Monoclinic Fe2Bi2O7 from first principles

This crystal was built from Mn2As2O7 (C2/m) by replacing Mn by Fe, then replacing As by Bi.

How was it computed?
Our DFT code relaxed the cell in PBEsol, with our DFT code's soft PAW datasets, plane waves to 420 eV, Gaussian smearing of 0.1 eV. A copy was also relaxed with the hybrid HSE06 (our DFT code).

Computing times, on virtual CPUs of a shared AMD EPYC server
Method | k-points | One run
PBEsol (our DFT code) | 6×6×6 | 1.8 min on 1 CPU
r2SCAN (our DFT code) | 6×6×6 | 1.7 min on 1 CPU
rMS-RPBEl (VASP) | 6×6×6 | not given
HSE06 (our DFT code) | 6×6×6 | 2.8 min on 12 CPUs
HSE06 (VASP) | 3×3×3 | not given
One run is the wall time to compute the 11-atom cell from scratch, at fixed geometry with those k-points, plus any analysis of its bands, orbitals and charges, which differs between methods.

An atom moved by 1.3 Å as the cell relaxed, so its bonds may not be those that it was built with. The cell's proportions changed by 53% as it relaxed. A machine-learned potential finds that this structure, once disturbed, distorts and gains at least 126 meV per atom. Spin-orbit coupling is left out of the properties listed below, though the crystal holds Bi. HSE06 tends to make a metal's bands too wide and its moments too large, so a GGA is often nearer to measurement. Bulk Fe2Bi2O7 was computed with parallel spins. At its relaxed geometry under PBEsol, the lower of two antiparallel starts ends within 15 meV per magnetic atom, so the true order is left open.

What does the calculation predict?
Method | Band gap (eV) | Formation energy (eV/atom) | Spin moment per atom (μB) | Volume per atom (Å³)
PBEsol | 0.12 | −1.043 | 0.55 | 15.49
HSE06 | 0.00 | n/a | 0.84 | n/a

The PBEsol gap is so narrow that the bands may be crossed or inverted. In GPAW, PBEsol gives a band gap of 0.00 eV. The hybrid HSE06 in the program VASP disagrees on the band gap, giving 0.44 eV. The hybrid HSE12s in our DFT code has no result, as it relaxes the crystal to another structure. The machine-learned potential CHGNet 0.3.0 has no result, as it relaxes the crystal to another structure.

What is known of its stability?
At 0 K, PBEsol finds no imaginary vibration at the zone centre, though r2SCAN in our DFT code finds it unstable, with imaginary vibration at the zone centre (down to 53i cm⁻¹).

Where are the atoms?
data_Fe2Bi2O7
_symmetry_space_group_name_H-M 'C2/m'
_symmetry_Int_Tables_number 12
_cell_length_a 8.445
_cell_length_b 7.464
_cell_length_c 5.656
_cell_angle_alpha 90
_cell_angle_beta 107.02
_cell_angle_gamma 90
loop_
_atom_site_label
_atom_site_fract_x
_atom_site_fract_y
_atom_site_fract_z
O1 0 0 0.5
O2 0.4224 0 0.1831
O3 0.1746 0.2737 0.233
Fe1 0 0.3423 0
Bi1 0.2374 0 0.4684